Relaxed structures: YHBrI

In YHBrI, one Y atom in 8 (site 2 of 2) was replaced by La or Hf. All runs used one cell of 32 atoms, in which the atoms and the lattice relaxed.

YHBrI (P-6m2), relaxed in r2SCAN+D3(BJ) (VASP):
{"group": "P-6m2", "cell": {"a": 3.905, "c": 14.76}, "sites": [["Br", "2i", "2/3", "1/3", 0.1274], ["H", "1c", "1/3", "2/3", 0], ["H", "1f", "2/3", "1/3", 0.5], ["I", "2h", "1/3", "2/3", 0.3553], ["Y", "1a", 0, 0, 0], ["Y", "1b", 0, 0, 0.5]]}

YHBrI (P-6m2), relaxed in HSE06+D3(BJ) (VASP):
{"group": "P-6m2", "cell": {"a": 3.852, "c": 14.313}, "sites": [["Br", "2i", "2/3", "1/3", 0.1305], ["H", "1c", "1/3", "2/3", 0], ["H", "1f", "2/3", "1/3", 0.5], ["I", "2h", "1/3", "2/3", 0.3523], ["Y", "1a", 0, 0, 0], ["Y", "1b", 0, 0, 0.5]]}

La substituting for Y (site 2 of 2) in YHBrI (P-6m2), 1 in 8, relaxed in r2SCAN+D3(BJ) (VASP):
{"group": "P-6m2", "cell": {"a": 7.87, "c": 14.772}, "sites": [["Br", "2h", "1/3", "2/3", 0.1264], ["Br", "6n", 0.3333, 0.1667, 0.1267], ["H", "1d", "1/3", "2/3", 0.5], ["H", "1e", "2/3", "1/3", 0], ["H", "3j", 0.1666, 0.3332, 0], ["H", "3k", 0.3459, 0.173, 0.5], ["I", "2i", "2/3", "1/3", 0.3547], ["I", "6n", 0.1702, 0.3403, 0.3529], ["La", "1b", 0, 0, 0.5], ["Y", "1a", 0, 0, 0], ["Y", "3j", 0.5, 0, 0], ["Y", "3k", 0.5005, 0.0009, 0.5]]}

La substituting for Y (site 2 of 2) in YHBrI (P-6m2), 1 in 8, relaxed in rev-vdW-DF2 (VASP):
{"group": "P-6m2", "cell": {"a": 7.851, "c": 14.685}, "sites": [["Br", "2h", "1/3", "2/3", 0.1277], ["Br", "6n", 0.3333, 0.1667, 0.128], ["H", "1d", "1/3", "2/3", 0.5], ["H", "1e", "2/3", "1/3", 0], ["H", "3j", 0.1666, 0.3332, 0], ["H", "3k", 0.3464, 0.1732, 0.5], ["I", "2i", "2/3", "1/3", 0.3538], ["I", "6n", 0.1702, 0.3404, 0.3519], ["La", "1b", 0, 0, 0.5], ["Y", "1a", 0, 0, 0], ["Y", "3j", 0.5, 0.0001, 0], ["Y", "3k", 0.5004, 0.0008, 0.5]]}

La substituting for Y (site 2 of 2) in YHBrI (P-6m2), 1 in 8, relaxed in HSE06+D3(BJ) (VASP):
{"group": "P-6m2", "cell": {"a": 7.764, "c": 14.321}, "sites": [["Br", "2h", "1/3", "2/3", 0.1294], ["Br", "6n", 0.3333, 0.1667, 0.1299], ["H", "1d", "1/3", "2/3", 0.5], ["H", "1e", "2/3", "1/3", 0], ["H", "3j", 0.1666, 0.3331, 0], ["H", "3k", 0.3455, 0.1728, 0.5], ["I", "2i", "2/3", "1/3", 0.3519], ["I", "6n", 0.1704, 0.3407, 0.3498], ["La", "1b", 0, 0, 0.5], ["Y", "1a", 0, 0, 0], ["Y", "3j", 0.5, 0.0001, 0], ["Y", "3k", 0.5003, 0.0006, 0.5]]}

Hf substituting for Y (site 2 of 2) in YHBrI (P-6m2), 1 in 8, spin-polarized, relaxed in r2SCAN+D3(BJ) (VASP):
{"group": "P-6m2", "cell": {"a": 7.732, "c": 14.81}, "sites": [["Br", "2h", "1/3", "2/3", 0.1284], ["Br", "6n", 0.3335, 0.1667, 0.1279], ["H", "1d", "1/3", "2/3", 0.5], ["H", "1e", "2/3", "1/3", 0], ["H", "3j", 0.1667, 0.3335, 0], ["H", "3k", 0.3021, 0.151, 0.5], ["Hf", "1b", 0, 0, 0.5], ["I", "2i", "2/3", "1/3", 0.3583], ["I", "6n", 0.162, 0.324, 0.3559], ["Y", "1a", 0, 0, 0], ["Y", "3j", 0.5001, 0.0001, 0], ["Y", "3k", 0.0048, 0.5024, 0.5]]}

Hf substituting for Y (site 2 of 2) in YHBrI (P-6m2), 1 in 8, spin-polarized, relaxed in rev-vdW-DF2 (VASP):
{"group": "P-6m2", "cell": {"a": 7.711, "c": 14.747}, "sites": [["Br", "2h", "1/3", "2/3", 0.1297], ["Br", "6n", 0.3334, 0.1667, 0.1291], ["H", "1d", "1/3", "2/3", 0.5], ["H", "1e", "2/3", "1/3", 0], ["H", "3j", 0.1668, 0.3335, 0], ["H", "3k", 0.305, 0.1525, 0.5], ["Hf", "1b", 0, 0, 0.5], ["I", "2i", "2/3", "1/3", 0.357], ["I", "6n", 0.162, 0.3241, 0.3551], ["Y", "1a", 0, 0, 0], ["Y", "3j", 0.5001, 0.0001, 0], ["Y", "3k", 0.0039, 0.502, 0.5]]}

Hf substituting for Y (site 2 of 2) in YHBrI (P-6m2), 1 in 8, spin-polarized, relaxed in HSE06+D3(BJ) (VASP):
{"group": "P-6m2", "cell": {"a": 7.629, "c": 14.329}, "sites": [["Br", "2h", "1/3", "2/3", 0.1319], ["Br", "6n", 0.3335, 0.1668, 0.1311], ["H", "1d", "1/3", "2/3", 0.5], ["H", "1e", "2/3", "1/3", 0], ["H", "3j", 0.1668, 0.3336, 0], ["H", "3k", 0.3112, 0.1556, 0.5], ["Hf", "1b", 0, 0, 0.5], ["I", "2i", "2/3", "1/3", 0.3538], ["I", "6n", 0.1619, 0.3238, 0.3537], ["Y", "1a", 0, 0, 0], ["Y", "3j", 0.5001, 0.0001, 0], ["Y", "3k", 0.0033, 0.5017, 0.5]]}
